Relaxed structures: LaY

The amount of K in LaY was varied, by putting it in place of one La atom (site 1 of 2) in cells of 48, 28 and 16 atoms. In each cell the atoms and the lattice relaxed.

LaY (P3m1), relaxed in r2SCAN (our DFT code):
{"group": "P3m1", "cell": {"a": 3.698, "c": 11.88}, "sites": [["La", "1a", 0, 0, 0.5052], ["La", "1b", "1/3", "2/3", 0.2478], ["Y", "1a", 0, 0, 0.9935], ["Y", "1c", "2/3", "1/3", 0.7534]]}

LaY (P3m1), relaxed in optB88-vdW (VASP):
{"group": "P3m1", "cell": {"a": 3.646, "c": 11.743}, "sites": [["La", "1a", 0, 0, 0.5057], ["La", "1b", "1/3", "2/3", 0.2475], ["Y", "1a", 0, 0, 0.9925], ["Y", "1c", "2/3", "1/3", 0.7543]]}

LaY (P3m1), relaxed in rSCAN (VASP):
{"group": "P3m1", "cell": {"a": 3.694, "c": 11.869}, "sites": [["La", "1a", 0, 0, 0.5054], ["La", "1b", "1/3", "2/3", 0.2476], ["Y", "1a", 0, 0, 0.9933], ["Y", "1c", "2/3", "1/3", 0.7537]]}

K substituting for La (site 1 of 2) in LaY (P3m1), 4.17% K, relaxed in r2SCAN (our DFT code):
{"group": "P31m", "cell": {"a": 12.825, "c": 11.937}, "sites": [["K", "1a", 0, 0, 0.5135], ["La", "2b", "1/3", "2/3", 0.4867], ["La", "3c", 0, 0.1811, 0.7666], ["La", "3c", 0, 0.5009, 0.5044], ["La", "3c", 0, 0.6794, 0.7529], ["La", "6d", 0.1727, 0.3455, 0.4868], ["La", "6d", 0.1757, 0.4979, 0.7508], ["Y", "1a", 0, 0, 0.0038], ["Y", "2b", "1/3", "2/3", 0.0075], ["Y", "3c", 0, 0.3341, 0.2475], ["Y", "3c", 0, 0.4981, 0.9984], ["Y", "3c", 0, 0.8314, 0.2431], ["Y", "6d", 0.1642, 0.6627, 0.2445], ["Y", "6d", 0.1669, 0.8312, 0.0105]]}

K substituting for La (site 1 of 2) in LaY (P3m1), 4.17% K, relaxed in PBE (our DFT code):
{"group": "P31m", "cell": {"a": 12.764, "c": 11.91}, "sites": [["K", "1a", 0, 0, 0.5014], ["La", "2b", "1/3", "2/3", 0.4921], ["La", "3c", 0, 0.1732, 0.7629], ["La", "3c", 0, 0.5005, 0.4952], ["La", "3c", 0, 0.67, 0.7524], ["La", "6d", 0.1678, 0.4989, 0.7522], ["La", "6d", 0.1713, 0.3431, 0.4921], ["Y", "1a", 0, 0, 0.0065], ["Y", "2b", "1/3", "2/3", 0.0065], ["Y", "3c", 0, 0.3332, 0.2468], ["Y", "3c", 0, 0.4989, 0.005], ["Y", "3c", 0, 0.8302, 0.2418], ["Y", "6d", 0.1659, 0.6655, 0.2448], ["Y", "6d", 0.167, 0.8322, 0.008]]}

K substituting for La (site 1 of 2) in LaY (P3m1), 7.14% K, relaxed in r2SCAN (our DFT code):
{"group": "P3", "cell": {"a": 9.807, "c": 12.017}, "sites": [["K", "1a", 0, 0, 0.5035], ["La", "1b", "1/3", "2/3", 0.7512], ["La", "3d", 0.0492, 0.2453, 0.7646], ["La", "3d", 0.1456, 0.702, 0.4892], ["La", "3d", 0.444, 0.1435, 0.4941], ["La", "3d", 0.4731, 0.3771, 0.7527], ["Y", "1a", 0, 0, 0.0053], ["Y", "1c", "2/3", "1/3", 0.246], ["Y", "3d", 0.0965, 0.4759, 0.2444], ["Y", "3d", 0.1411, 0.7115, 0.0058], ["Y", "3d", 0.2421, 0.1933, 0.2404], ["Y", "3d", 0.4292, 0.1427, 0.0067]]}

K substituting for La (site 1 of 2) in LaY (P3m1), 7.14% K, relaxed in PBE (our DFT code):
{"group": "P3", "cell": {"a": 9.756, "c": 11.974}, "sites": [["K", "1a", 0, 0, 0.4993], ["La", "1b", "1/3", "2/3", 0.7518], ["La", "3d", 0.0489, 0.2445, 0.7627], ["La", "3d", 0.1449, 0.7041, 0.4911], ["La", "3d", 0.4409, 0.1439, 0.4938], ["La", "3d", 0.475, 0.3787, 0.7531], ["Y", "1a", 0, 0, 0.0067], ["Y", "1c", "2/3", "1/3", 0.2455], ["Y", "3d", 0.0963, 0.4759, 0.2447], ["Y", "3d", 0.1415, 0.712, 0.0063], ["Y", "3d", 0.2424, 0.1939, 0.2402], ["Y", "3d", 0.4289, 0.1429, 0.0071]]}

K substituting for La (site 1 of 2) in LaY (P3m1), 12.5% K, relaxed in r2SCAN (our DFT code):
{"group": "P3m1", "cell": {"a": 7.426, "c": 12.028}, "sites": [["K", "1a", 0, 0, 0.4971], ["La", "1c", "2/3", "1/3", 0.2523], ["La", "3d", 0.0019, 0.501, 0.5102], ["La", "3d", 0.1719, 0.3438, 0.2384], ["Y", "1a", 0, 0, 0.9969], ["Y", "1b", "1/3", "2/3", 0.7515], ["Y", "3d", 0.0013, 0.5007, 0.9926], ["Y", "3d", 0.3375, 0.1687, 0.7596]]}

K substituting for La (site 1 of 2) in LaY (P3m1), 12.5% K, relaxed in PBE (our DFT code):
{"group": "P3m1", "cell": {"a": 7.389, "c": 11.982}, "sites": [["K", "1a", 0, 0, 0.5014], ["La", "1c", "2/3", "1/3", 0.2517], ["La", "3d", 0.0009, 0.5005, 0.5083], ["La", "3d", 0.1707, 0.3414, 0.2395], ["Y", "1a", 0, 0, 0.9946], ["Y", "1b", "1/3", "2/3", 0.7525], ["Y", "3d", 0.001, 0.5005, 0.9926], ["Y", "3d", 0.3385, 0.1692, 0.7595]]}

K substituting for La (site 1 of 2) in LaY (P3m1), 12.5% K, relaxed in rSCAN (VASP):
{"group": "P3m1", "cell": {"a": 7.419, "c": 12.021}, "sites": [["K", "1a", 0, 0, 0.4972], ["La", "1c", "2/3", "1/3", 0.2525], ["La", "3d", 0.002, 0.501, 0.5106], ["La", "3d", 0.1722, 0.3445, 0.2381], ["Y", "1a", 0, 0, 0.9966], ["Y", "1b", "1/3", "2/3", 0.7514], ["Y", "3d", 0.0015, 0.5008, 0.9922], ["Y", "3d", 0.3377, 0.1688, 0.7598]]}
